La3PS2 (C2/m)

La3PS2 was built from Y3PS2 (Immm) by rearranging the P and S atoms into a pattern of space group C2/m, then replacing Y by La.

Structure relaxed by r2SCAN in the program VASP. Also run on that structure: N12 (VASP). Relaxed separately: PBEsol (VASP) and the machine-learned potential PET-MAD-S 1.6.

Computing times, on virtual CPUs of a shared Intel Xeon server
Method | k-points | One run
r2SCAN (VASP) | 6×5×6 | 5.8 min on 16 CPUs
PBEsol (VASP) | 6×5×6 | 4.5 min on 8 CPUs
N12 (VASP) | 6×5×6 | 7.8 min on 4 CPUs
PET-MAD-S 1.6 | n/a | under 1 s on 1 CPU
One run is the wall time to compute the 12-atom cell from scratch, at fixed geometry with those k-points, plus any analysis of its bands, orbitals and charges, which differs between methods.

The formation energy's elemental references include orthorhombic P and the S8 molecule. N12 is a nonseparable gradient functional of the Minnesota family, fitted to molecules and solids. The density of states is a broadened average over interpolated bands, and can be 20% or more from the value at the Fermi level itself.

The crystal is monoclinic, C2/m (No. 12), with a = 7.281 Å, b = 12.616 Å, c = 7.284 Å, β = 109.5°. Its sites are P 4g (0, 0.3334, 0); S 4h (0, 0.1666, 1/2), 2a (0, 0, 0), 2d (0, 1/2, 1/2); La 8j (0.250, 0.1682, 0.245), 4i (0.745, 0, 0.246).

Property | r2SCAN | PBEsol | PET-MAD-S 1.6 | N12
Formation energy (eV/atom) | −2.293 | −2.056 | −2.286 | n/a
Volume per atom (Å³) | 26.28 | 25.22 | 26.13 | n/a
Bulk modulus (GPa) | n/a | n/a | 80 | n/a
Density of states within 0.4 eV of E_F (states/eV per atom) | 0.44 | 0.44 | n/a | 0.65

It has no band gap in r2SCAN, and the states at the Fermi level are mainly La d. r2SCAN in the program GPAW has no result, as it didn't converge within the allowed steps.

At 0 K, PET-MAD-S 1.6 finds no imaginary vibration at the zone centre.